Relaxed structures: WGeSi

One point defect at a time was put into WGeSi: Si vacancy; Ge vacancy; W vacancy. The perfect cell has 27 atoms. Its lattice was held, and the atoms relaxed.

A neutral W vacancy in WGeSi (I4mm), 27-atom cell, relaxed in PBE (VASP):
{"group": "I4mm", "cell": {"a": 9.86, "c": 8.082}, "sites": [["Ge", "2a", 0, 0, 0.0119], ["Ge", "8c", 0.1602, 0.1602, 0.4921], ["Ge", "8d", 0, 0.3324, 0.9995], ["Si", "2a", 0, 0, 0.6843], ["Si", "8c", 0.1706, 0.1706, 0.1723], ["Si", "8d", 0, 0.3322, 0.6696], ["W", "8c", 0.1653, 0.1653, 0.8302], ["W", "8d", 0, 0.3347, 0.3297]]}
